Relaxed structures: Cr2GaC

The amount of B in Cr2GaC was varied, by putting it in place of one C atom in cells of 32 and 16 atoms. In each cell the atoms and the lattice relaxed.

Cr2GaC (P63/mmc), relaxed in PBEsol (our DFT code):
{"group": "P6_3/mmc", "cell": {"a": 2.831, "c": 12.383}, "sites": [["C", "2a", 0, 0, 0], ["Cr", "4f", "1/3", "2/3", 0.585], ["Ga", "2c", "1/3", "2/3", 0.25]]}

Cr2GaC (P63/mmc), relaxed in rMS-RPBEl (VASP):
{"group": "P6_3/mmc", "cell": {"a": 2.856, "c": 12.437}, "sites": [["C", "2a", 0, 0, 0], ["Cr", "4f", "1/3", "2/3", 0.5853], ["Ga", "2c", "1/3", "2/3", 0.25]]}

B substituting for C in Cr2GaC (P63/mmc), 12.5% B, relaxed in PBEsol (our DFT code):
{"group": "P-3m1", "cell": {"a": 5.672, "c": 12.379}, "sites": [["B", "1a", 0, 0, 0], ["C", "1b", 0, 0, 0.5], ["C", "3e", 0, 0.5, 0], ["C", "3f", 0, 0.5, 0.5], ["Cr", "2d", "1/3", "2/3", 0.0848], ["Cr", "2d", "1/3", "2/3", 0.4151], ["Cr", "6i", "1/6", "1/3", 0.585], ["Cr", "6i", 0.1705, 0.3409, 0.9131], ["Ga", "2d", "1/3", "2/3", 0.7486], ["Ga", "6i", 0.1668, 0.3337, 0.25]]}

B substituting for C in Cr2GaC (P63/mmc), 12.5% B, relaxed in r2SCAN (our DFT code):
{"group": "P-3m1", "cell": {"a": 5.706, "c": 12.398}, "sites": [["B", "1a", 0, 0, 0], ["C", "1b", 0, 0, 0.5], ["C", "3e", 0, 0.5, 0], ["C", "3f", 0, 0.5, 0.5], ["Cr", "2d", "1/3", "2/3", 0.0849], ["Cr", "2d", "1/3", "2/3", 0.4152], ["Cr", "6i", 0.1667, 0.3334, 0.5851], ["Cr", "6i", 0.1702, 0.3405, 0.9133], ["Ga", "2d", "1/3", "2/3", 0.7487], ["Ga", "6i", 0.1669, 0.3338, 0.25]]}

B substituting for C in Cr2GaC (P63/mmc), 12.5% B, relaxed in HSE06 (our DFT code):
{"group": "P-3m1", "cell": {"a": 5.682, "c": 12.267}, "sites": [["B", "1a", 0, 0, 0], ["C", "1b", 0, 0, 0.5], ["C", "3e", 0, 0.5, 0], ["C", "3f", 0, 0.5, 0.5], ["Cr", "2d", "1/3", "2/3", 0.0852], ["Cr", "2d", "1/3", "2/3", 0.4154], ["Cr", "6i", 0.1667, 0.3334, 0.5848], ["Cr", "6i", 0.1704, 0.3408, 0.9133], ["Ga", "2d", "1/3", "2/3", 0.7486], ["Ga", "6i", 0.1668, 0.3337, 0.2498]]}

B substituting for C in Cr2GaC (P63/mmc), 25% B, spin-polarized, relaxed in PBEsol (our DFT code):
16
Lattice="2.8396 0 0 -1.4198 2.4591 0 0 0 24.8081" pbc="T T T"
B 0 0 0
Cr 1.42 0.82 1.134
Ga 0 1.639 3.142
Cr 1.42 0.82 5.178
C 0 0 6.226
Cr 0 1.639 7.276
Ga 1.42 0.82 9.315
Cr 0 1.639 11.355
C 0 0 12.404
Cr 1.42 0.82 13.453
Ga 0 1.639 15.493
Cr 1.42 0.82 17.532
C 0 0 18.582
Cr 0 1.639 19.63
Ga 1.42 0.82 21.667
Cr 0 1.639 23.675

B substituting for C in Cr2GaC (P63/mmc), 25% B, spin-polarized, relaxed in HSE06 (our DFT code) (doubtful):
16
Lattice="2.989 0 0 -1.4945 2.5886 0 0 0 25.776" pbc="T T T"
B 0 0 0
Cr 1.495 0.863 1.085
Ga 0 1.726 3.149
Cr 1.495 0.863 5.287
C 0 0 6.404
Cr 0 1.726 7.531
Ga 1.495 0.863 9.647
Cr 0 1.726 11.767
C 0 0 12.888
Cr 1.495 0.863 14.009
Ga 0 1.726 16.129
Cr 1.495 0.863 18.245
C 0 0 19.372
Cr 0 1.726 20.489
Ga 1.495 0.863 22.627
Cr 0 1.726 24.691
